Relaxed structures: MnBi2Te4

Biaxial strain was applied to a sheet of MnBi2Te4 in its plane. Positive strain is tensile. Only the atoms relaxed in the strained cells.

A sheet of MnBi2Te4, +1.5% biaxial strain in its plane, spin-polarized, relaxed in PBEsol (VASP):
7
Lattice="4.3225 0 0 -2.1613 3.7434 0 0 0 23.7964" pbc="T T F"
Te 0 0 6.598
Bi 2.161 1.248 8.31
Te 0 2.496 10.426
Mn 0 0 11.898
Te 2.161 1.248 13.371
Bi 0 2.496 15.486
Te 0 0 17.198

A sheet of MnBi2Te4, +3% biaxial strain in its plane, spin-polarized, relaxed in PBEsol (VASP):
7
Lattice="4.3864 0 0 -2.1932 3.7987 0 0 0 23.7964" pbc="T T F"
Te 0 0 6.688
Bi 2.193 1.266 8.365
Te 0 2.532 10.451
Mn 0 0 11.898
Te 2.193 1.266 13.345
Bi 0 2.532 15.432
Te 0 0 17.108

A sheet of MnBi2Te4, +6% biaxial strain in its plane, spin-polarized, relaxed in PBEsol (VASP):
7
Lattice="4.5142 0 0 -2.2571 3.9094 0 0 0 23.7964" pbc="T T F"
Te 0 0 6.871
Bi 2.257 1.303 8.475
Te 0 2.606 10.505
Mn 0 0 11.898
Te 2.257 1.303 13.291
Bi 0 2.606 15.321
Te 0 0 16.926
